Computed properties of CuBi2PtO6 (R3)

This crystal was derived from NiBi2PtO6 (R3) by replacing Ni by Cu.

Structure relaxed by r2SCAN in the program VASP. Relaxed separately: PBEsol (VASP) and the machine-learned potential MACE-MPA-0.

Computing times, on virtual CPUs of a shared Intel Xeon server
Method | k-points | One run
r2SCAN (VASP) | 7×7×7 | not given
PBEsol (VASP) | 7×7×7 | not given
r2SCAN+rVV10 (VASP) | 7×7×7 | not given
MACE-MPA-0 | n/a | under 1 s on 1 CPU
PBEsol+DMFT (w2dynamics) | 8×8×8 | 11 min on 8 CPUs
One run is the wall time to compute the 10-atom cell from scratch, at fixed geometry with those k-points, plus any analysis of its bands, orbitals and charges, which differs between methods. DMFT's k-points and times are for primitive cells, which can have fewer atoms, and one run covers its bands and all the iterations of its loop.

r2SCAN tends to overstate a metal's moments. r2SCAN often misses the gap of magnetic compounds like this one. Optical values are for the mean permittivity over polarisations, from direct transitions, broadened by 0.1 eV or more, and lack excitons, local fields and phonons. They have a k-mesh of their own (10×10×10), which can leave them a few per cent off. Where d or f shells are partly filled, semilocal DFT can put their empty levels several eV too low, or make an insulator a metal, and the spectrum is then far off. In tests on known crystals, the index and extinction at 193 nm were typically 0.1 off, and at times 0.6. The spins were started parallel, and another order may lie lower.

The crystal is trigonal (R3). Its primitive cell in POSCAR format:
CuBi2PtO6
1.0
2.8305 1.6342 4.571
-2.8305 1.6342 4.571
0 -3.2683 4.571
O Cu Pt Bi
6 1 1 2
Direct
0.8862 0.0472 0.4371
0.4371 0.8862 0.0472
0.0472 0.4371 0.8862
0.3888 0.9304 0.5541
0.5541 0.3888 0.9304
0.9304 0.5541 0.3888
0.2261 0.2261 0.2261
0.7178 0.7178 0.7178
0.0002 0.0002 0.0002
0.4951 0.4951 0.4951

At 0 K, MACE-MPA-0 finds no imaginary vibration in a supercell of 80 atoms.

Formation energy (eV/atom): r2SCAN gives −0.960, PBEsol gives −0.924
Spin moment per atom (μB): r2SCAN gives 0.10, PBEsol gives 0.10
Volume per atom (Å³): r2SCAN gives 12.69, PBEsol gives 12.50, MACE-MPA-0 gives 13.08
Reflectance at 589 nm (%): r2SCAN gives 25.0, PBEsol gives 33.5
Refractive index at 589 nm: r2SCAN gives 2.90, PBEsol gives 3.36
Extinction coefficient at 193 nm: r2SCAN gives 1.75, PBEsol gives 1.93

It has no band gap in r2SCAN, and the states at the Fermi level are mainly Cu d and O p. The hybrid HSE06 in the program VASP has no result, as it failed a test of convergence. Dynamical mean-field theory (PBEsol+DMFT in w2dynamics; U = 9.4 eV and J = 0.98 eV on Cu d; a static U of 8 eV on O p) describes the paramagnet at 600 K. Such results depend on U and J, and a gap is typically 0.6 eV off. The paramagnet is an insulator, whose states are 10% Cu d just below the gap and 25% just above. It has a gap of about 1.9 eV and unscreened d moments of up to 0.9 μB.